Relaxed structures: Mn2PtPd5

Biaxial strain was applied to Mn2PtPd5 in the (110) plane. Positive strain is tensile. The atoms and the rest of the lattice relaxed, so that the only stress is the imposed one.

Mn2PtPd5 (P4/mmm), spin-polarized, relaxed in PBEsol (VASP):
{"group": "P4/mmm", "cell": {"a": 3.848, "c": 7.722}, "sites": [["Mn", "1a", 0, 0, 0], ["Mn", "1b", 0, 0, 0.5], ["Pd", "1d", 0.5, 0.5, 0.5], ["Pd", "4i", 0, 0.5, 0.2499], ["Pt", "1c", 0.5, 0.5, 0]]}

Mn2PtPd5 (P4/mmm), -1.6% biaxial strain in the (110) plane, spin-polarized, relaxed in PBEsol (VASP):
{"group": "Cmmm", "cell": {"a": 5.355, "b": 5.527, "c": 7.598}, "sites": [["Mn", "2a", 0, 0, 0], ["Mn", "2d", 0, 0, 0.5], ["Pd", "2c", 0, 0.5, 0.5], ["Pd", "8m", 0.25, 0.25, 0.2502], ["Pt", "2b", 0, 0.5, 0]]}

Mn2PtPd5 (P4/mmm), -0.8% biaxial strain in the (110) plane, spin-polarized, relaxed in PBEsol (VASP):
{"group": "Cmmm", "cell": {"a": 5.399, "b": 5.482, "c": 7.66}, "sites": [["Mn", "2a", 0, 0, 0], ["Mn", "2d", 0, 0, 0.5], ["Pd", "2c", 0, 0.5, 0.5], ["Pd", "8m", 0.25, 0.25, 0.2501], ["Pt", "2b", 0, 0.5, 0]]}

Mn2PtPd5 (P4/mmm), +0.8% biaxial strain in the (110) plane, spin-polarized, relaxed in PBEsol (VASP):
{"group": "Cmmm", "cell": {"a": 5.407, "b": 5.486, "c": 7.783}, "sites": [["Mn", "2a", 0, 0, 0], ["Mn", "2d", 0, 0, 0.5], ["Pd", "2c", 0, 0.5, 0.5], ["Pd", "8m", 0.25, 0.25, 0.2498], ["Pt", "2b", 0, 0.5, 0]]}

Mn2PtPd5 (P4/mmm), +1.6% biaxial strain in the (110) plane, spin-polarized, relaxed in PBEsol (VASP):
{"group": "Cmmm", "cell": {"a": 5.376, "b": 5.529, "c": 7.845}, "sites": [["Mn", "2a", 0, 0, 0], ["Mn", "2d", 0, 0, 0.5], ["Pd", "2c", 0, 0.5, 0.5], ["Pd", "8m", 0.25, 0.25, 0.2496], ["Pt", "2b", 0, 0.5, 0]]}

Mn2PtPd5 (P4/mmm), +1.6% biaxial strain in the (110) plane, other dimensions held, spin-polarized, relaxed in PBEsol (VASP):
{"group": "Cmmm", "cell": {"a": 5.442, "b": 5.529, "c": 7.845}, "sites": [["Mn", "2a", 0, 0, 0], ["Mn", "2d", 0, 0, 0.5], ["Pd", "2c", 0, 0.5, 0.5], ["Pd", "8m", 0.25, 0.25, 0.2494], ["Pt", "2b", 0, 0.5, 0]]}
